Relaxed structures: ZrTa2C3

One point defect at a time was put into ZrTa2C3: C vacancy (next to 3 Ta and 3 Zr); Ta-on-Zr antisite. The perfect cell has 24 atoms. Its lattice was held, and the atoms relaxed.

A neutral C vacancy (next to 3 Ta and 3 Zr) in ZrTa2C3 (P-3m1), 24-atom cell, relaxed in PBE (Quantum ESPRESSO):
{"group": "P3m1", "cell": {"a": 6.425, "c": 7.882}, "sites": [["C", "1b", "1/3", "2/3", 0.4979], ["C", "1c", "2/3", "1/3", 0.8257], ["C", "3d", 0.1663, 0.3327, 0.8214], ["C", "3d", 0.332, 0.166, 0.4986], ["C", "3d", 0.5005, 0.001, 0.178], ["Ta", "1a", 0, 0, 0.6632], ["Ta", "1c", "2/3", "1/3", 0.3336], ["Ta", "3d", 0.0002, 0.5001, 0.6621], ["Ta", "3d", 0.1725, 0.345, 0.3433], ["Zr", "1b", "1/3", "2/3", 0.0024], ["Zr", "3d", 0.3387, 0.1694, 0.996]]}

A neutral Ta-on-Zr antisite in ZrTa2C3 (P-3m1), 24-atom cell, relaxed in PBE (Quantum ESPRESSO):
{"group": "P-3m1", "cell": {"a": 6.425, "c": 7.882}, "sites": [["C", "1b", 0, 0, 0.5], ["C", "2d", "1/3", "2/3", 0.8218], ["C", "3f", 0, 0.5, 0.5], ["C", "6i", 0.1635, 0.3271, 0.1743], ["Ta", "1a", 0, 0, 0], ["Ta", "2d", "1/3", "2/3", 0.3349], ["Ta", "6i", 0.1663, 0.3326, 0.6627], ["Zr", "3e", 0, 0.5, 0]]}
